Computed properties of Nb2TaRe (P2/m)

This crystal was derived from Nb2VRe (P2/m; itself made from NbW by substitution) by replacing V by Ta.

We optimised the atoms and lattice with plane-wave PBEsol, keeping the symmetry. For comparison we relaxed it with the machine-learned potential MACE-MPA-0.

Computing times, on virtual CPUs of a shared Intel Xeon (Granite Rapids) server
Method | k-points | One run
PBEsol | 15×9×8 | 94 s on 1 CPU
r2SCAN | 15×9×8 | 1.7 min on 1 CPU
MACE-MPA-0 | n/a | under 1 s on 1 CPU
One run is the wall time to compute the 4-atom cell from scratch, at fixed geometry with those k-points, plus any analysis of its bands, orbitals and charges, which differs between methods.

The density of states is a broadened average over interpolated bands, and can be 20% or more from the value at the Fermi level itself. The Fermi velocity is from interpolated bands, which at times puts it 10 to 20% too low.

Monoclinic, P2/m (No. 10), with a = 2.814 Å, b = 4.538 Å, c = 5.288 Å, β = 100.8°
Ta 1e (1/2, 1/2, 0)
Nb 2m (0.244, 0, 0.255)
Re 1f (0, 1/2, 1/2)

Property | Method and value
Formation energy (eV/atom) | PBEsol gives −0.172, MACE-MPA-0 gives −0.172
Volume per atom (Å³) | PBEsol gives 16.59, MACE-MPA-0 gives 17.20
Bulk modulus (GPa) | MACE-MPA-0 gives 254
Density of states at E_F (states/eV per atom) | PBEsol gives 0.67
Highest phonon at Γ (cm⁻¹) | PBEsol gives 265, MACE-MPA-0 gives 248
Mean Fermi velocity (10⁵ m/s) | PBEsol gives 5.8

It has no band gap in PBEsol, and the states at the Fermi level are mainly Nb d and Ta d.

At 0 K, PBEsol finds no imaginary vibration at the zone centre.